Computed properties of HfZrNbN3 (Imm2)

The starting structure is that of HfN (Fm-3m), with 1/3 of the Hf replaced by Zr and 1/3 of the Hf replaced by Nb in one ordered arrangement.

PBE: plane-wave DFT (Quantum ESPRESSO), gave the structure
SevenNet-0: machine-learned potential, relaxed for itself

Computing times, on virtual CPUs of a shared server
Method | k-points | One run
PBE (Quantum ESPRESSO) | 13×13×13 | 3.2 min on 16 CPUs
MS2 (VASP) | 13×13×13 | not given
SevenNet-0 | n/a | under 1 s on 1 CPU
One run is the wall time to compute the 6-atom cell from scratch, at fixed geometry with those k-points, plus any analysis of its bands, orbitals and charges, which differs between methods.

The density of states is a broadened average over interpolated bands, and can be 20% or more from the value at the Fermi level itself.

Property | Method and value
Formation energy (eV/atom) | PBE gives −1.506, SevenNet-0 gives −1.506
Volume per atom (Å³) | PBE gives 11.57, SevenNet-0 gives 11.75
Density of states at E_F (states/eV per atom) | PBE gives 0.33

It has no band gap in PBE, and the states at the Fermi level are mainly Nb d and Zr d.

At 0 K, SevenNet-0 finds it unstable, with imaginary vibration at the zone centre (down to 69i cm⁻¹).

data_HfZrNbN3
_symmetry_space_group_name_H-M 'Imm2'
_symmetry_Int_Tables_number 44
_cell_length_a 3.196
_cell_length_b 4.503
_cell_length_c 9.65
_cell_angle_alpha 90
_cell_angle_beta 90
_cell_angle_gamma 90
loop_
_atom_site_label
_atom_site_fract_x
_atom_site_fract_y
_atom_site_fract_z
N1 0 0.5 0.0003
N2 0.5 0 0.1595
N3 0 0.5 0.3402
Zr1 0 0 0.6737
Nb1 0 0 0.3284
Hf1 0 0 0.9979